Relaxed structures: Pd5CuIn2

One point defect at a time was put into Pd5CuIn2: Pd vacancy (site 3 of 3); In vacancy; N interstitial. The perfect cell has 32 atoms. Its lattice was held, and the atoms relaxed.

A neutral Pd vacancy (site 3 of 3) in Pd5CuIn2 (Pbam), 32-atom cell, relaxed in r2SCAN:
31
Lattice="-5.5509 0 -4.0925 5.5509 0 -4.0925 0 -11.0092 0" pbc="T T T"
Cu 0.015 -5.496 -8.157
Pd 1.633 -9.777 -6.139
In -1.146 -9.549 -6.139
In 1.599 -6.878 -6.139
Pd -1.15 -6.75 -6.139
In -1.572 -4.057 -6.139
In 1.142 -1.545 -6.139
Pd -1.61 -1.247 -6.139
Cu -2.768 -11.005 -4.094
Cu 2.783 -11.005 -4.091
Pd -2.514 -8.326 -4.082
Pd 3.037 -8.326 -4.103
Pd -5.283 -8.173 -4.084
Pd 0.268 -8.173 -4.101
Pd -2.78 -5.495 -4.093
Cu 0.015 -5.496 -4.121
Pd 2.771 -5.495 -4.092
Pd -0.264 -2.86 -4.097
Pd 5.287 -2.86 -4.089
Pd -3.04 -2.675 -4.101
Pd 2.511 -2.675 -4.084
Pd -5.533 -0.012 -4.089
Pd 0.018 -0.012 -4.096
Pd 1.639 -9.777 -2.046
In -1.135 -9.534 -2.046
In 1.614 -6.973 -2.046
Pd -1.163 -6.712 -2.046
Pd 1.137 -4.275 -2.046
In -1.704 -4.022 -2.046
In 1.138 -1.477 -2.046
Pd -1.652 -1.227 -2.046

A neutral Pd vacancy (site 3 of 3) in Pd5CuIn2 (Pbam), 32-atom cell, relaxed in PBEsol:
31
Lattice="-5.5148 0 -4.0616 5.5148 0 -4.0616 0 -10.9448 0" pbc="T T T"
Cu 0.014 -5.463 -8.099
Pd 1.604 -9.708 -6.092
In -1.159 -9.501 -6.092
In 1.571 -6.823 -6.092
Pd -1.161 -6.727 -6.092
In -1.525 -4.041 -6.092
In 1.155 -1.538 -6.092
Pd -1.58 -1.253 -6.092
Cu -2.751 -10.941 -4.064
Cu 2.764 -10.941 -4.06
Pd 2.997 -8.268 -4.074
Pd -5.268 -8.133 -4.052
Pd 0.247 -8.133 -4.072
Pd -2.757 -5.463 -4.069
Cu 0.014 -5.463 -4.086
Pd 2.758 -5.463 -4.054
Pd -0.244 -2.83 -4.056
Pd 5.271 -2.83 -4.067
Pd -2.999 -2.668 -4.077
Pd -5.497 -0.011 -4.056
Pd 0.018 -0.011 -4.067
Pd -2.518 -8.268 -4.049
Pd 2.515 -2.668 -4.046
Pd 1.61 -9.705 -2.031
In -1.148 -9.486 -2.031
In 1.584 -6.925 -2.031
Pd -1.173 -6.685 -2.031
Pd 1.15 -4.237 -2.031
In -1.682 -4.007 -2.031
In 1.151 -1.455 -2.031
Pd -1.625 -1.232 -2.031

A neutral In vacancy in Pd5CuIn2 (Pbam), 32-atom cell, relaxed in r2SCAN:
31
Lattice="-5.5509 0 -4.0925 5.5509 0 -4.0925 0 -11.0092 0" pbc="T T T"
Pd 1.727 -9.829 -6.139
In -1.05 -9.564 -6.139
In 1.662 -6.987 -6.139
Pd -1.119 -6.711 -6.139
Pd 1.048 -4.266 -6.139
In -1.742 -3.968 -6.139
Pd -1.667 -1.226 -6.139
Pd 2.357 -2.594 -4.178
Pd 0.112 -0.079 -4.156
Cu -2.702 -11 -4.09
Cu 2.849 -11 -4.095
Pd -2.444 -8.331 -4.093
Pd 3.107 -8.331 -4.092
Pd -5.229 -8.202 -4.089
Pd 0.321 -8.202 -4.096
Pd -2.793 -5.475 -4.089
Cu -0.019 -5.508 -4.094
Pd 2.758 -5.475 -4.096
Cu 5.532 -5.508 -4.091
Pd -0.385 -2.838 -4.099
Pd 5.165 -2.838 -4.086
Pd -3.194 -2.594 -4.007
Pd -5.439 -0.079 -4.029
Pd 1.707 -9.808 -2.046
In -1.052 -9.588 -2.046
In 1.666 -6.984 -2.046
Pd -1.112 -6.724 -2.046
Pd 1.062 -4.275 -2.046
In -1.728 -3.994 -2.046
In 1.105 -1.492 -2.046
Pd -1.663 -1.21 -2.046

A neutral In vacancy in Pd5CuIn2 (Pbam), 32-atom cell, relaxed in PBEsol:
31
Lattice="-5.5148 0 -4.0616 5.5148 0 -4.0616 0 -10.9448 0" pbc="T T T"
Pd 1.712 -9.769 -6.092
In -1.056 -9.514 -6.092
In 1.633 -6.94 -6.092
Pd -1.127 -6.682 -6.092
Pd 1.046 -4.224 -6.092
In -1.725 -3.954 -6.092
Pd -1.632 -1.234 -6.092
Pd 2.346 -2.576 -4.16
Cu -2.669 -10.932 -4.063
Cu 2.845 -10.932 -4.06
Pd -2.444 -8.27 -4.062
Pd 3.071 -8.27 -4.061
Pd -5.21 -8.167 -4.057
Pd 0.304 -8.167 -4.066
Cu -0.021 -5.478 -4.063
Cu 5.493 -5.478 -4.06
Pd -2.779 -5.438 -4.057
Pd 2.735 -5.438 -4.066
Pd -0.375 -2.816 -4.07
Pd 5.14 -2.816 -4.053
Pd 0.13 -0.09 -4.137
Pd -3.169 -2.576 -3.964
Pd -5.385 -0.09 -3.987
Pd 1.686 -9.742 -2.031
In -1.052 -9.537 -2.031
In 1.637 -6.937 -2.031
Pd -1.12 -6.696 -2.031
Pd 1.063 -4.237 -2.031
In -1.706 -3.978 -2.031
In 1.115 -1.479 -2.031
Pd -1.639 -1.21 -2.031

A neutral N interstitial in Pd5CuIn2 (Pbam), 32-atom cell, relaxed in r2SCAN:
33
Lattice="-5.5509 0 -4.0925 5.5509 0 -4.0925 0 -11.0092 0" pbc="T T T"
In -1.588 -4.025 -6.161
Pd 1.612 -9.757 -6.142
In -1.173 -9.543 -6.145
In 1.603 -7.024 -6.12
Pd -1.181 -6.754 -6.127
Pd 1.185 -4.276 -6.103
In 1.177 -1.397 -6.085
Pd -1.601 -1.237 -6.139
Pd -5.539 -10.999 -4.093
Cu -2.763 -10.989 -4.093
Pd -0.029 -10.991 -4.093
Cu 2.793 -10.997 -4.093
Pd -2.541 -8.327 -4.093
Pd 3.02 -8.326 -4.093
Pd -5.321 -8.191 -4.093
Pd 0.22 -8.193 -4.093
Cu 5.44 -5.584 -4.093
Pd -2.692 -5.505 -4.093
Cu 0.015 -5.523 -4.093
Pd 2.758 -5.51 -4.093
N -4.323 -4.232 -4.093
Pd -0.228 -2.843 -4.093
Pd 5.319 -2.761 -4.093
Pd 2.547 -2.677 -4.093
Pd -3.005 -2.618 -4.093
In 1.603 -7.024 -2.065
Pd -1.181 -6.754 -2.059
Pd 1.185 -4.276 -2.082
In 1.177 -1.397 -2.1
Pd 1.612 -9.757 -2.043
In -1.173 -9.543 -2.04
In -1.588 -4.025 -2.024
Pd -1.601 -1.237 -2.047

A neutral N interstitial in Pd5CuIn2 (Pbam), 32-atom cell, relaxed in PBEsol:
33
Lattice="-5.5148 0 -4.0616 5.5148 0 -4.0616 0 -10.9448 0" pbc="T T T"
Pd 1.579 -9.687 -6.096
In -1.189 -9.497 -6.098
In 1.566 -6.973 -6.072
Pd -1.195 -6.726 -6.082
Pd 1.196 -4.235 -6.06
In -1.556 -4.014 -6.113
Pd -1.568 -1.245 -6.092
In 1.193 -1.381 -6.039
Pd -5.504 -10.935 -4.062
Cu -2.746 -10.926 -4.062
Pd -0.028 -10.928 -4.062
Cu 2.773 -10.931 -4.062
Pd -2.548 -8.271 -4.062
Pd 2.975 -8.271 -4.062
Pd -5.311 -8.152 -4.062
Pd 0.195 -8.153 -4.062
Pd -2.688 -5.479 -4.062
Cu 0.012 -5.489 -4.062
Pd 2.739 -5.477 -4.062
Cu 5.418 -5.548 -4.062
N -4.275 -4.189 -4.062
Pd -0.201 -2.818 -4.062
Pd 2.555 -2.67 -4.062
Pd 5.308 -2.74 -4.062
Pd -2.957 -2.614 -4.062
In 1.566 -6.973 -2.051
Pd 1.196 -4.235 -2.063
In 1.193 -1.381 -2.084
Pd 1.579 -9.687 -2.027
In -1.189 -9.497 -2.025
Pd -1.195 -6.726 -2.041
In -1.556 -4.014 -2.01
Pd -1.568 -1.245 -2.031
